Relaxed structures: BaPt4Si4

The outermost plane of Pt on both faces of a (100) film of BaPt4Si4 was replaced by Cu, Pd or Ir. The film has 27 atoms in its cell. They relaxed, at the in-plane lattice that an earlier step gave it.

A (100) film of BaPt4Si4, about 13 Å thick (on the ordered crystal's own axes), relaxed in PBEsol:
27
Lattice="4.6002 0 0 0 8.4393 0 0 0 24.5861" pbc="T T F"
Pt 2.3 7.18 6.701
Pt 0 1.417 6.813
Si 0 7.33 7.037
Si 2.3 1.1 7.072
Ba 2.3 4.226 7.88
Si 0 0.929 9.085
Si 2.3 7.517 9.103
Pt 0 6.871 9.495
Pt 2.3 1.426 9.664
Pt 0 2.804 10.763
Pt 2.3 5.744 10.869
Si 2.3 3.257 11.337
Si 0 5.157 11.304
Ba 0 0 12.293
Si 2.3 5.182 13.249
Si 0 3.282 13.282
Pt 2.3 2.696 13.717
Pt 0 5.635 13.823
Pt 2.3 7.014 14.922
Pt 0 1.568 15.091
Si 2.3 0.922 15.483
Si 0 7.51 15.501
Ba 2.3 4.214 16.706
Si 0 1.109 17.549
Si 2.3 7.339 17.514
Pt 0 7.022 17.773
Pt 2.3 1.259 17.885

A (100) film of BaPt4Si4, about 13 Å thick (on the ordered crystal's own axes), with Cu for the outermost Pt, relaxed in PBEsol:
27
Lattice="4.6002 0 0 0 8.4393 0 0 0 24.1858" pbc="T T F"
Cu 2.3 7.162 6.454
Cu 0 0.411 6.599
Si 0 6.535 6.742
Si 2.3 0.911 7.092
Ba 2.3 4.173 7.764
Si 0 0.874 8.889
Si 2.3 7.505 8.889
Pt 0 6.777 9.204
Pt 2.3 1.432 9.545
Pt 0 2.817 10.526
Pt 2.3 5.768 10.698
Si 2.3 3.261 11.145
Si 0 5.156 11.098
Ba 0 0 12.093
Si 2.3 5.178 13.041
Si 0 3.283 13.088
Pt 2.3 2.671 13.488
Pt 0 5.622 13.66
Pt 2.3 7.007 14.641
Pt 0 1.662 14.982
Si 2.3 0.935 15.297
Si 0 7.566 15.297
Ba 2.3 4.266 16.422
Si 2.3 7.528 17.094
Si 0 1.904 17.444
Cu 0 8.028 17.587
Cu 2.3 1.277 17.732

A (100) film of BaPt4Si4, about 13 Å thick (on the ordered crystal's own axes), with Pd for the outermost Pt, relaxed in PBEsol:
27
Lattice="4.6002 0 0 0 8.4393 0 0 0 24.1858" pbc="T T F"
Pd 0 0.863 6.449
Pd 2.3 7.438 6.418
Si 2.3 1.269 6.941
Si 0 6.947 6.887
Ba 2.3 4.377 7.732
Si 0 0.909 8.824
Si 2.3 7.542 8.892
Pt 0 6.846 9.327
Pt 2.3 1.464 9.436
Pt 0 2.827 10.508
Pt 2.3 5.779 10.726
Si 2.3 3.275 11.112
Si 0 5.16 11.136
Ba 0 0 12.093
Si 0 3.279 13.05
Si 2.3 5.164 13.074
Pt 2.3 2.66 13.46
Pt 0 5.612 13.677
Pt 2.3 6.975 14.75
Pt 0 1.593 14.859
Si 2.3 0.898 15.294
Si 0 7.53 15.362
Ba 2.3 4.062 16.454
Si 2.3 7.171 17.245
Si 0 1.492 17.299
Pd 0 7.576 17.737
Pd 2.3 1.001 17.768

A (100) film of BaPt4Si4, about 13 Å thick (on the ordered crystal's own axes), with Ir for the outermost Pt, relaxed in PBEsol:
27
Lattice="4.6002 0 0 0 8.4393 0 0 0 24.1858" pbc="T T F"
Ir 2.3 7.119 6.542
Ir 0 1.445 6.617
Si 2.3 0.994 6.88
Si 0 7.486 6.892
Ba 2.3 4.181 7.689
Si 0 0.967 8.85
Si 2.3 7.499 8.857
Pt 0 6.899 9.339
Pt 2.3 1.412 9.501
Pt 0 2.807 10.566
Pt 2.3 5.739 10.664
Si 2.3 3.265 11.146
Si 0 5.157 11.116
Ba 0 0 12.093
Si 2.3 5.174 13.04
Si 0 3.282 13.069
Pt 2.3 2.7 13.522
Pt 0 5.633 13.62
Pt 2.3 7.028 14.685
Pt 0 1.54 14.847
Si 2.3 0.941 15.329
Si 0 7.473 15.336
Ba 2.3 4.258 16.497
Si 0 0.953 17.294
Si 2.3 7.445 17.306
Ir 2.3 1.32 17.644
Ir 0 6.995 17.569
